CrPtTe2 (P-3m1)

The starting structure is that of CrTe (P6_3/mmc), with 1/2 of the Cr replaced by Pt in one ordered arrangement.

How was it computed?
PBEsol: plane-wave DFT (Quantum ESPRESSO), gave the structure
PET-OMat-S: machine-learned potential, relaxed for itself

Computing times, on virtual CPUs of a shared server
Method | k-points | One run
PBEsol (Quantum ESPRESSO) | 10×10×6 | 89 s on 4 CPUs
PET-OMat-S | n/a | under 1 s on 1 CPU
One run is the wall time to compute the 4-atom cell from scratch, at fixed geometry with those k-points, plus any analysis of its bands, orbitals and charges, which differs between methods.

The density of states is a broadened average over interpolated bands, and can be 20% or more from the value at the Fermi level itself. The Fermi velocity is from interpolated bands, which at times puts it 10 to 20% too low. Bulk CrPtTe2 was computed with parallel spins. At its relaxed geometry under PBEsol, the lower of two antiparallel starts ends within 15 meV per magnetic atom, so the true order is left open.

Where are the atoms?
The crystal is trigonal (P-3m1). Its primitive cell in extended XYZ format, in Å:
4
Lattice="4.1827 0 0 -2.0913 3.6223 0 0 0 5.5718" pbc="T T T"
Cr 0 0 2.786
Te 2.091 1.207 1.456
Te 0 2.415 4.116
Pt 0 0 0

What is known of its stability?
At 0 K, PBEsol finds no imaginary vibration at the zone centre.

What does the calculation predict?
Property | Method and value
Formation energy (eV/atom) | PBEsol gives −0.039, PET-OMat-S gives −0.114
Spin moment per atom (μB) | PBEsol gives 0.79
Volume per atom (Å³) | PBEsol gives 21.10, PET-OMat-S gives 21.90
Bulk modulus (GPa) | PET-OMat-S gives 79
Density of states at E_F (states/eV per atom) | PBEsol gives 0.65
Highest phonon at Γ (cm⁻¹) | PBEsol gives 208, PET-OMat-S gives 183
Mean Fermi velocity (10⁵ m/s) | PBEsol gives 4.9

It has no band gap in PBEsol, and the states at the Fermi level are mainly Cr d, Te p and Pt d.